Crystal record: Ni2CuAl (Pmm2)

The starting structure is that of Al (Fm-3m), with 1/2 of the Al replaced by Ni and 1/4 of the Al replaced by Cu in one ordered arrangement.

GPAW relaxed the cell in PBEsol, with GPAW's PBE PAW data sets, plane waves to 600 eV, Gaussian smearing of 0.1 eV. A copy was also relaxed with the machine-learned potential PET-OMat-S.

Computing times, on virtual CPUs of a shared server
Method | k-points | One run
PBEsol (GPAW) | 15×11×8 | 2.9 min on 6 CPUs
r2SCAN (VASP) | 15×11×8 | not given
PET-OMat-S | n/a | under 1 s on 1 CPU
One run is the wall time to compute the 4-atom cell from scratch, at fixed geometry with those k-points, plus any analysis of its bands, orbitals and charges, which differs between methods.

The density of states is a broadened average over interpolated bands, and can be 20% or more from the value at the Fermi level itself. The properties listed below are for a state with no moment on Ni. The Fermi velocity is from interpolated bands, which at times puts it 10 to 20% too low.

Property | PBEsol | PET-OMat-S
Formation energy (eV/atom) | −0.268 | −0.267
Volume per atom (Å³) | 11.37 | 11.67
Bulk modulus (GPa) | n/a | 161
Density of states at E_F (states/eV per atom) | 0.54 | n/a
Shear modulus (GPa) | n/a | 65
Debye temperature from elasticity (K) | n/a | 434
Highest phonon at Γ (cm⁻¹) | n/a | 316
Mean Fermi velocity (10⁵ m/s) | 3.9 | n/a

It has no band gap in PBEsol, and the states at the Fermi level are mainly Ni d. The force field EAM disagrees on the bulk modulus, giving 73 GPa.

At 0 K, PBEsol in the program VASP finds no imaginary vibration at the zone centre.

The crystal is orthorhombic (Pmm2). Its primitive cell in POSCAR format:
Ni2CuAl
1.0
2.608 0 0
0 3.4634 0
0 0 5.0337
Al Ni Cu
1 2 1
Direct
0 0 0.5099
0 0 0.0027
0.5 0.5 0.7481
0.5 0.5 0.2392